Relaxed structures: YRu2GeSi

In YRu2GeSi, every Ge atom was replaced by Al, Ga or As. Each began in the structure of YRu2GeSi, and the atoms and the lattice relaxed within its symmetry.

YRu2GeSi (I4mm), relaxed in AM05 (VASP):
{"group": "I4mm", "cell": {"a": 4.161, "c": 9.642}, "sites": [["Ge", "2a", 0, 0, 0.6258], ["Ru", "4b", 0, 0.5, 0.2549], ["Si", "2a", 0, 0, 0.3655], ["Y", "2a", 0, 0, 0.0004]]}

YRu2GeSi (I4mm), relaxed in MS2 (GPAW):
{"group": "I4mm", "cell": {"a": 4.182, "c": 9.678}, "sites": [["Ge", "2a", 0, 0, 0.6264], ["Ru", "4b", 0, 0.5, 0.2542], ["Si", "2a", 0, 0, 0.366], ["Y", "2a", 0, 0, 0.0006]]}

YRu2AlSi (I4mm), relaxed in PBEsol (our DFT code):
{"group": "I4mm", "cell": {"a": 4.277, "c": 9.3}, "sites": [["Al", "2a", 0, 0, 0.6315], ["Ru", "4b", 0, 0.5, 0.2567], ["Si", "2a", 0, 0, 0.3565], ["Y", "2a", 0, 0, 0.0001]]}

YRu2AlSi (I4mm), relaxed in AM05 (VASP):
{"group": "I4mm", "cell": {"a": 4.274, "c": 9.29}, "sites": [["Al", "2a", 0, 0, 0.6312], ["Ru", "4b", 0, 0.5, 0.2567], ["Si", "2a", 0, 0, 0.3564], ["Y", "2a", 0, 0, 0.0005]]}

YRu2AlSi (I4mm), relaxed in MS2 (GPAW):
{"group": "I4mm", "cell": {"a": 4.296, "c": 9.319}, "sites": [["Al", "2a", 0, 0, 0.6305], ["Ru", "4b", 0, 0.5, 0.2561], ["Si", "2a", 0, 0, 0.3577], ["Y", "2a", 0, 0, 0.0012]]}

YRu2GaSi (I4mm), relaxed in PBEsol (our DFT code):
{"group": "I4mm", "cell": {"a": 4.213, "c": 9.514}, "sites": [["Ga", "2a", 0, 0, 0.6246], ["Ru", "4b", 0, 0.5, 0.2574], ["Si", "2a", 0, 0, 0.3612], ["Y", "2a", 0, 0, 0.001]]}

YRu2GaSi (I4mm), relaxed in AM05 (VASP):
{"group": "I4mm", "cell": {"a": 4.209, "c": 9.504}, "sites": [["Ga", "2a", 0, 0, 0.6245], ["Ru", "4b", 0, 0.5, 0.2574], ["Si", "2a", 0, 0, 0.3612], ["Y", "2a", 0, 0, 0.001]]}

YRu2GaSi (I4mm), relaxed in MS2 (GPAW):
{"group": "I4mm", "cell": {"a": 4.245, "c": 9.52}, "sites": [["Ga", "2a", 0, 0, 0.6264], ["Ru", "4b", 0, 0.5, 0.2567], ["Si", "2a", 0, 0, 0.3594], ["Y", "2a", 0, 0, 0.0024]]}

YRu2AsSi (I4mm), relaxed in PBEsol (our DFT code):
{"group": "I4mm", "cell": {"a": 4.134, "c": 9.709}, "sites": [["As", "2a", 0, 0, 0.625], ["Ru", "4b", 0, 0.5, 0.2539], ["Si", "2a", 0, 0, 0.3682], ["Y", "2a", 0, 0, 0.0006]]}

YRu2AsSi (I4mm), relaxed in AM05 (VASP):
{"group": "I4mm", "cell": {"a": 4.128, "c": 9.703}, "sites": [["As", "2a", 0, 0, 0.625], ["Ru", "4b", 0, 0.5, 0.2538], ["Si", "2a", 0, 0, 0.3684], ["Y", "2a", 0, 0, 0.0006]]}

YRu2AsSi (I4mm), relaxed in MS2 (GPAW):
{"group": "I4mm", "cell": {"a": 4.147, "c": 9.73}, "sites": [["As", "2a", 0, 0, 0.6246], ["Ru", "4b", 0, 0.5, 0.2534], ["Si", "2a", 0, 0, 0.3693], ["Y", "2a", 0, 0, 0.0008]]}
